Relaxed structures: GaAlO3

Sheets with different numbers of (0001) layers were taken from layered GaAlO3, stacked as in the bulk. Indices refer to the conventional cell of the ordered crystal (R3m). Each sheet stands free in vacuum, and its atoms and in-plane lattice relaxed.

A sheet of GaAlO3 (R3m), 1 layer, relaxed in rev-vdW-DF2 (VASP):
5
Lattice="2.9902 0 0 -1.4951 2.5896 0 0 0 17.25" pbc="T T F"
O 0 0 6.338
Ga 1.495 0.863 7.072
O 1.495 0.863 8.868
Al 0 1.726 10.126
O 0 0 10.771

A sheet of GaAlO3 (R3m), 1 layer, relaxed in LDA (SIESTA):
5
Lattice="2.9496 0 0 -1.4748 2.5544 0 0 0 17.25" pbc="T T F"
O 0 0 6.347
Ga 1.475 0.851 7.095
O 1.475 0.851 8.872
Al 0 1.703 10.102
O 0 0 10.758

A sheet of GaAlO3 (R3m), 2 layers, relaxed in rev-vdW-DF2 (VASP):
10
Lattice="2.9968 0 0 -1.4984 2.5953 0 0 0 23.6872" pbc="T T F"
O 0 0 6.097
Ga 1.498 0.865 6.823
O 1.498 0.865 8.625
Al 0 1.73 9.87
O 0 0 10.522
O 0 1.73 13.044
Ga 0 0 13.752
O 0 0 15.554
Al 1.498 0.865 16.801
O 0 1.73 17.449

A sheet of GaAlO3 (R3m), 2 layers, relaxed in LDA (SIESTA):
10
Lattice="2.9601 0 0 -1.4801 2.5635 0 0 0 23.6872" pbc="T T F"
O 0 0 6.246
Ga 1.48 0.855 6.983
O 1.48 0.855 8.767
Al 0 1.709 9.981
O 0 0 10.635
O 0 1.709 12.928
Ga 0 0 13.639
O 0 0 15.422
Al 1.48 0.855 16.638
O 0 1.709 17.297

A sheet of GaAlO3 (R3m), 3 layers, relaxed in rev-vdW-DF2 (VASP):
15
Lattice="3.0017 0 0 -1.5008 2.5995 0 0 0 30.1244" pbc="T T F"
O 0 0 5.93
Ga 1.501 0.867 6.646
O 1.501 0.867 8.459
Al 0 1.733 9.679
O 0 0 10.356
O 0 1.733 12.827
Ga 0 0 13.5
O 0 0 15.314
Al 1.501 0.867 16.532
O 0 1.733 17.21
O 1.501 0.867 19.678
Ga 0 1.733 20.35
O 0 1.733 22.164
Al 0 0 23.389
O 1.501 0.867 24.048
